Crystal record: BeZnSeTe (I-4m2)

This crystal was modelled from BeZnSeTe (Pmm2; itself made from ZnTe by substitution) by rearranging the Se and Te atoms into a pattern of space group Imm2.

HSE06: hybrid DFT (our DFT code), gave the structure
r2SCAN: meta-GGA DFT (our DFT code), relaxed for itself
PET-OMAD-S: machine-learned potential, relaxed for itself

Computing times, on virtual CPUs of a shared Intel Xeon server
Method | k-points | One run
HSE06 (our DFT code) | 4×4×4 | 6.5 min on 12 CPUs
HSE06 (VASP) | 2×2×2 | not given
r2SCAN (our DFT code) | 4×4×4 | 2.6 min on 4 CPUs
mTASK (VASP) | 4×4×4 | not given
r2SCAN+D3(BJ) (our DFT code) | 4×4×4 | 2 min on 2 CPUs
HISS (our DFT code) | 2×2×2 | 5.8 min on 4 CPUs
G0W0@PBEsol (VASP) | 2×2×2 | not given
PET-OMAD-S | n/a | under 1 s on 1 CPU
One run is the wall time to compute the 16-atom cell from scratch, at fixed geometry with those k-points, plus any analysis of its bands, orbitals and charges, which differs between methods. Semilocal runs correct the energies, forces and stresses of HSE06 (VASP) for a coarse k-mesh, and a single run's time leaves them out.

Spin-orbit coupling is left out of the properties listed below, though the crystal holds Te.

data_BeZnSeTe
_symmetry_space_group_name_H-M 'I-4m2'
_symmetry_Int_Tables_number 119
_cell_length_a 7.971
_cell_length_b 7.971
_cell_length_c 11.451
_cell_angle_alpha 90
_cell_angle_beta 90
_cell_angle_gamma 90
loop_
_atom_site_label
_atom_site_fract_x
_atom_site_fract_y
_atom_site_fract_z
Be1 0 0 0.5
Be2 0 0 0
Be3 0 0.5 0.0092
Zn1 0.239 0.261 0.25
Se1 0 0.2511 0.3886
Te1 0.2503 0 0.1143

Zn has 2 Se at 2.48 and 2 Te at 2.60 Å.

At 0 K, PET-OMAD-S finds no imaginary vibration at the zone centre. In HSE06 another ordering, of space group P2221, lies 8 meV/atom lower.

Property | HSE06 | r2SCAN | PET-OMAD-S
Band gap (eV) | 2.46 | 2.07 | n/a
Formation energy (eV/atom) | −0.666 | −0.642 | −0.505
Volume per atom (Å³) | 22.74 | 22.68 | 22.22
Bulk modulus (GPa) | n/a | n/a | 60
Harmonic-mean electron mass (m_e) | n/a | 0.202 | n/a
Harmonic-mean hole mass (m_e) | n/a | 0.30 | n/a

In HSE06 the gap is direct in this ordered cell; the valence edge is mainly Te p and Se p; the conduction edge is mainly Se s, Be s and Zn s. mTASK in the program VASP disagrees on the band gap, giving 3.15 eV. WC in the program ABINIT disagrees on the band gap, giving 1.45 eV.